Relaxed structures: Mo2Ru3

Hydrostatic pressure was applied to Mo2Ru3. The atoms and the lattice relaxed at each pressure.

Mo2Ru3 (P-3m1), unstable to distortion according to a learned potential, relaxed in r2SCAN (VASP):
{"group": "P-3m1", "cell": {"a": 2.73, "c": 22.465}, "sites": [["Mo", "2d", "1/3", "2/3", 0.4446], ["Mo", "2d", "1/3", "2/3", 0.6656], ["Ru", "2d", "1/3", "2/3", 0.0473], ["Ru", "2d", "1/3", "2/3", 0.2369], ["Ru", "2d", "1/3", "2/3", 0.8587]]}

Mo2Ru3 (P-3m1), unstable to distortion according to a learned potential, relaxed in PBEsol (VASP):
{"group": "P-3m1", "cell": {"a": 2.715, "c": 22.263}, "sites": [["Mo", "2d", "1/3", "2/3", 0.445], ["Mo", "2d", "1/3", "2/3", 0.6646], ["Ru", "2d", "1/3", "2/3", 0.0475], ["Ru", "2d", "1/3", "2/3", 0.2377], ["Ru", "2d", "1/3", "2/3", 0.8581]]}

Mo2Ru3 (P-3m1), at 2.5 GPa, relaxed in r2SCAN (VASP):
{"group": "P-3m1", "cell": {"a": 2.723, "c": 22.398}, "sites": [["Mo", "2d", "1/3", "2/3", 0.4447], ["Mo", "2d", "1/3", "2/3", 0.6654], ["Ru", "2d", "1/3", "2/3", 0.0474], ["Ru", "2d", "1/3", "2/3", 0.2371], ["Ru", "2d", "1/3", "2/3", 0.8586]]}

Mo2Ru3 (P-3m1), at 2.5 GPa, relaxed in PBEsol (VASP):
{"group": "P-3m1", "cell": {"a": 2.708, "c": 22.199}, "sites": [["Mo", "2d", "1/3", "2/3", 0.4451], ["Mo", "2d", "1/3", "2/3", 0.6643], ["Ru", "2d", "1/3", "2/3", 0.0475], ["Ru", "2d", "1/3", "2/3", 0.2379], ["Ru", "2d", "1/3", "2/3", 0.8579]]}

Mo2Ru3 (P-3m1), at 5 GPa, relaxed in r2SCAN (VASP):
{"group": "P-3m1", "cell": {"a": 2.716, "c": 22.333}, "sites": [["Mo", "2d", "1/3", "2/3", 0.4448], ["Mo", "2d", "1/3", "2/3", 0.6651], ["Ru", "2d", "1/3", "2/3", 0.0474], ["Ru", "2d", "1/3", "2/3", 0.2373], ["Ru", "2d", "1/3", "2/3", 0.8584]]}

Mo2Ru3 (P-3m1), at 5 GPa, relaxed in PBEsol (VASP):
{"group": "P-3m1", "cell": {"a": 2.702, "c": 22.138}, "sites": [["Mo", "2d", "1/3", "2/3", 0.4452], ["Mo", "2d", "1/3", "2/3", 0.6641], ["Ru", "2d", "1/3", "2/3", 0.0476], ["Ru", "2d", "1/3", "2/3", 0.2381], ["Ru", "2d", "1/3", "2/3", 0.8578]]}

Mo2Ru3 (P-3m1), at 10 GPa, relaxed in r2SCAN (VASP):
{"group": "P-3m1", "cell": {"a": 2.703, "c": 22.209}, "sites": [["Mo", "2d", "1/3", "2/3", 0.445], ["Mo", "2d", "1/3", "2/3", 0.6647], ["Ru", "2d", "1/3", "2/3", 0.0475], ["Ru", "2d", "1/3", "2/3", 0.2376], ["Ru", "2d", "1/3", "2/3", 0.8582]]}

Mo2Ru3 (P-3m1), at 10 GPa, relaxed in PBEsol (VASP):
{"group": "P-3m1", "cell": {"a": 2.689, "c": 22.021}, "sites": [["Mo", "2d", "1/3", "2/3", 0.4454], ["Mo", "2d", "1/3", "2/3", 0.6637], ["Ru", "2d", "1/3", "2/3", 0.0476], ["Ru", "2d", "1/3", "2/3", 0.2384], ["Ru", "2d", "1/3", "2/3", 0.8576]]}
